Crystal record: Ag2CrInO4 (C2/m)

This crystal was built from Cu2CrGaO4 (P-3m1) by replacing Ga by In, then replacing Cu by Ag.

Method
We optimised the atoms and lattice with plane-wave PBEsol in our DFT code, keeping the symmetry. We then ran G0W0@r2SCAN (VASP) and optB86b-vdW+U (VASP; U = 3.5 eV on Cr d, U = 7 eV on Cu d) on the result.

Computing times, on virtual CPUs of a shared AMD EPYC server
Method | k-points | One run
PBEsol (our DFT code) | 8×5×2 | 90 s on 1 CPU
optB86b-vdW+U (VASP) | 8×5×2 | not given
r2SCAN (our DFT code) | 8×5×2 | 52 s on 2 CPUs
TM (VASP) | 8×5×2 | not given
r2SCAN0 (VASP) | 4×3×1 | not given
HSE06 (VASP) | 4×3×1 | not given
G0W0@r2SCAN (VASP) | 4×3×1 | not given
evGW@r2SCAN (VASP) | 3×2×1 | not given
PBEsol+DMFT (w2dynamics) | 12×12×4 | not given
One run is the wall time to compute the 16-atom cell from scratch, at fixed geometry with those k-points, plus any analysis of its bands, orbitals and charges, which differs between methods. DMFT's k-points and times are for primitive cells, which can have fewer atoms, and one run covers its bands and all the iterations of its loop.

The relaxed crystal lies within 0.1 Å of the higher symmetry P-3m1. In a test of crystals so near a higher symmetry, about one in twenty had stopped over 1 meV per atom short of its minimum. The G0W0@r2SCAN gap is rough, as its basis and k-mesh aren't fully converged. Bulk Ag2CrInO4 was computed with one antiparallel order, which can lower its symmetry. At its relaxed geometry under PBEsol, the parallel order ends about 20 meV per magnetic atom lower, so the moment, gap and stability given are not the ground state's.

Structure
The crystal is monoclinic, C2/m (No. 12), with a = 5.393 Å, b = 3.126 Å, c = 12.425 Å, β = 90.2°. Its sites are O 4i (0.335, 0, 0.0934), 4i (0.334, 0, 0.4261); Cr 2c (0, 0, 1/2); Ag 4i (0.335, 0, 0.2599); In 2a (0, 0, 0).

Properties
Band gap (eV): PBEsol gives 0.24, G0W0@r2SCAN gives 1.72, optB86b-vdW+U gives 0.93
Formation energy (eV/atom): PBEsol gives −1.157
Volume per atom (Å³): PBEsol gives 13.09
Bulk modulus (GPa): PBEsol gives 141

evGW@r2SCAN tends to overestimate gaps. The self-consistent evGW@r2SCAN in the program VASP gives a band gap of 2.16 eV. r2SCAN0 typically makes a semiconductor's gap 0.7 eV too wide. The hybrid r2SCAN0 in the program VASP disagrees on the band gap, giving 3.18 eV. The hybrid HSE06 in the program VASP disagrees on the band gap, giving 2.18 eV. Dynamical mean-field theory (PBEsol+DMFT in w2dynamics; U = 5.7 eV and J = 0.7 eV on Cr d; a static U of 8 eV on O p) describes the paramagnet at 600 K. Such results depend on U and J, and a gap is typically 0.6 eV off. The paramagnet is an insulator, whose states are 30% Cr d just below the gap and 11% just above. It has a gap of about 1.4 eV and unscreened d moments of up to 2.9 μB.

Stability
At 0 K, PBEsol finds no imaginary vibration at the zone centre, though the machine-learned potential PET-OMat-S finds almost no stiffness against one strain.